Relaxed structures: VWO5

Hydrostatic pressure was applied to VWO5. The atoms and the lattice relaxed at each pressure.

VWO5 (I4mm), at 3 GPa, spin-polarized, relaxed in PBE (VASP):
{"group": "I4mm", "cell": {"a": 5.114, "c": 8.848}, "sites": [["O", "2a", 0, 0, 0.9969], ["O", "8c", 0.2476, 0.2476, 0.7515], ["V", "2a", 0, 0, 0.7951], ["W", "2a", 0, 0, 0.2022]]}

VWO5 (I4mm), at 6 GPa, spin-polarized, relaxed in PBE (VASP):
{"group": "I4mm", "cell": {"a": 5.103, "c": 8.693}, "sites": [["O", "2a", 0, 0, 0.9964], ["O", "8c", 0.2473, 0.2473, 0.7516], ["V", "2a", 0, 0, 0.793], ["W", "2a", 0, 0, 0.204]]}

VWO5 (I4mm), at 12 GPa, spin-polarized, relaxed in PBE (VASP):
{"group": "I4mm", "cell": {"a": 5.093, "c": 8.351}, "sites": [["O", "2a", 0, 0, 0.9956], ["O", "8c", 0.2468, 0.2468, 0.7519], ["V", "2a", 0, 0, 0.7877], ["W", "2a", 0, 0, 0.2091]]}
